Relaxed structures: Li4PH

Films of Li4PH with (001) faces were cut to different thicknesses. Each has the bulk's composition, and bare surfaces. The in-plane lattice was held at the bulk's, and all atoms relaxed.

Li4PH (I41/a), relaxed in r2SCAN (VASP):
{"group": "I4_1/a", "origin": 2, "cell": {"a": 5.311, "c": 12.106}, "sites": [["H", "4b", 0, 0.25, 0.625], ["Li", "16f", 0.1379, 0.029, 0.2968], ["P", "4a", 0, 0.25, 0.125]]}

Li4PH (I41/a), relaxed in PBEsol (GPAW):
{"group": "I4_1/a", "origin": 2, "cell": {"a": 5.307, "c": 12.148}, "sites": [["H", "4b", 0, 0.25, 0.625], ["Li", "16f", 0.1356, 0.0276, 0.2969], ["P", "4a", 0, 0.25, 0.125]]}

The (001) surface of Li4PH (I41/a), 6.0 Å film, relaxed in r2SCAN (VASP):
12
Lattice="5.3061 0 0 0 5.3061 0 0 0 17.8968" pbc="T T F"
Li 1.351 1.825 6.661
Li 3.955 3.481 6.661
P 2.653 0 7.357
H 0 2.653 7.548
Li 4.542 1.124 8.4
Li 0.764 4.182 8.4
Li 1.889 1.124 9.497
Li 3.417 4.182 9.497
H 2.653 2.653 10.349
P 0 0 10.54
Li 4.005 1.825 11.236
Li 1.302 3.481 11.236

The (001) surface of Li4PH (I41/a), 6.0 Å film, relaxed in PBEsol (GPAW):
12
Lattice="5.3103 0 0 0 5.3103 0 0 0 17.8968" pbc="T T F"
Li 1.363 1.848 6.666
Li 3.947 3.462 6.666
P 2.655 0 7.339
H 0 2.655 7.561
Li 4.543 1.125 8.398
Li 0.767 4.186 8.398
Li 1.888 1.125 9.499
Li 3.422 4.186 9.499
H 2.655 2.655 10.336
P 0 0 10.558
Li 4.018 1.848 11.231
Li 1.292 3.462 11.231

The (001) surface of Li4PH (I41/a), 9.0 Å film, relaxed in r2SCAN (VASP):
18
Lattice="5.3061 0 0 0 5.3061 0 0 0 20.913" pbc="T T F"
Li 1.359 1.818 6.65
Li 3.947 3.488 6.65
P 2.653 0 7.355
H 0 2.653 7.505
Li 4.537 1.139 8.374
Li 0.77 4.168 8.374
Li 1.933 1.148 9.51
Li 3.373 4.158 9.51
P 0 0 10.456
H 2.653 2.653 10.456
Li 4.158 1.933 11.403
Li 1.148 3.373 11.403
Li 1.139 0.77 12.539
Li 4.168 4.537 12.539
H 2.653 0 13.408
P 0 2.653 13.558
Li 3.488 1.359 14.263
Li 1.818 3.947 14.263

The (001) surface of Li4PH (I41/a), 9.0 Å film, relaxed in PBEsol (GPAW):
18
Lattice="5.3103 0 0 0 5.3103 0 0 0 20.913" pbc="T T F"
Li 1.361 1.829 6.643
Li 3.949 3.481 6.643
P 2.655 0 7.343
H 0 2.655 7.505
Li 4.545 1.148 8.374
Li 0.765 4.162 8.374
Li 1.939 1.161 9.507
Li 3.371 4.149 9.507
P 0 0 10.456
H 2.655 2.655 10.456
Li 4.149 1.939 11.406
Li 1.161 3.371 11.406
Li 1.148 0.765 12.539
Li 4.162 4.545 12.539
H 2.655 0 13.408
P 0 2.655 13.57
Li 3.481 1.361 14.27
Li 1.829 3.949 14.27

The (001) surface of Li4PH (I41/a), 12.1 Å film, relaxed in r2SCAN (VASP) (doubtful):
24
Lattice="5.3061 0 0 0 5.3061 0 0 0 23.9291" pbc="T T F"
Li 1.359 1.824 6.654
Li 3.947 3.482 6.654
P 2.653 0 7.345
H 0 2.653 7.507
Li 4.534 1.141 8.366
Li 0.772 4.166 8.366
Li 1.935 1.146 9.502
Li 3.371 4.161 9.502
H 2.653 2.653 10.42
P 0 0 10.453
Li 4.145 1.94 11.378
Li 1.161 3.366 11.378
Li 1.161 0.713 12.551
Li 4.145 4.593 12.551
H 2.653 0 13.51
P 0 2.653 13.476
Li 3.371 1.507 14.427
Li 1.935 3.799 14.427
Li 0.772 1.513 15.563
Li 4.534 3.794 15.563
H 0 0 16.422
P 2.653 2.653 16.584
Li 3.947 0.829 17.275
Li 1.359 4.477 17.275

The (001) surface of Li4PH (I41/a), 12.1 Å film, relaxed in PBEsol (GPAW):
24
Lattice="5.3103 0 0 0 5.3103 0 0 0 23.9291" pbc="T T F"
Li 1.36 1.831 6.634
Li 3.95 3.48 6.634
P 2.655 0 7.33
H 0 2.655 7.501
Li 4.542 1.149 8.369
Li 0.768 4.162 8.369
Li 1.932 1.159 9.488
Li 3.378 4.151 9.488
H 2.655 2.655 10.409
P 0 0 10.455
Li 4.129 1.944 11.382
Li 1.182 3.366 11.382
Li 1.182 0.711 12.547
Li 4.129 4.599 12.547
H 2.655 0 13.52
P 0 2.655 13.474
Li 3.378 1.496 14.441
Li 1.932 3.814 14.441
Li 0.768 1.506 15.56
Li 4.542 3.804 15.56
H 0 0 16.428
P 2.655 2.655 16.599
Li 3.95 0.825 17.295
Li 1.36 4.486 17.295

The (001) surface of Li4PH (I41/a), 15.1 Å film, relaxed in r2SCAN (VASP) (doubtful):
30
Lattice="5.3061 0 0 0 5.3061 0 0 0 26.9453" pbc="T T F"
Li 1.361 1.827 6.626
Li 3.945 3.479 6.626
P 2.653 0 7.328
H 0 2.653 7.475
Li 4.539 1.13 8.331
Li 0.767 4.176 8.331
Li 1.938 1.153 9.498
Li 3.368 4.153 9.498
P 0 0 10.434
H 2.653 2.653 10.43
Li 4.131 1.928 11.385
Li 1.175 3.378 11.385
Li 1.158 0.721 12.528
Li 4.148 4.585 12.528
H 2.653 0 13.473
P 0 2.653 13.473
Li 3.374 1.495 14.417
Li 1.932 3.811 14.417
Li 0.725 1.478 15.56
Li 4.581 3.828 15.56
H 0 0 16.515
P 2.653 2.653 16.511
Li 3.806 0.715 17.447
Li 1.5 4.591 17.447
Li 1.523 1.886 18.614
Li 3.783 3.42 18.614
H 0 2.653 19.47
P 2.653 0 19.617
Li 4.48 1.292 20.32
Li 0.826 4.014 20.32

The (001) surface of Li4PH (I41/a), 15.1 Å film, relaxed in PBEsol (GPAW):
30
Lattice="5.3103 0 0 0 5.3103 0 0 0 26.9453" pbc="T T F"
Li 1.36 1.83 6.624
Li 3.95 3.48 6.624
P 2.655 0 7.32
H 0 2.655 7.491
Li 4.542 1.148 8.358
Li 0.768 4.162 8.358
Li 1.933 1.16 9.479
Li 3.378 4.15 9.479
P 0 0 10.442
H 2.655 2.655 10.405
Li 4.128 1.94 11.377
Li 1.183 3.37 11.377
Li 1.18 0.719 12.529
Li 4.131 4.591 12.529
H 2.655 0 13.473
P 0 2.655 13.473
Li 3.374 1.475 14.417
Li 1.936 3.835 14.417
Li 0.715 1.473 15.568
Li 4.596 3.838 15.568
H 0 0 16.54
P 2.655 2.655 16.503
Li 3.815 0.722 17.467
Li 1.495 4.588 17.467
Li 1.507 1.887 18.587
Li 3.803 3.423 18.587
H 0 2.655 19.454
P 2.655 0 19.626
Li 4.485 1.295 20.322
Li 0.825 4.015 20.322
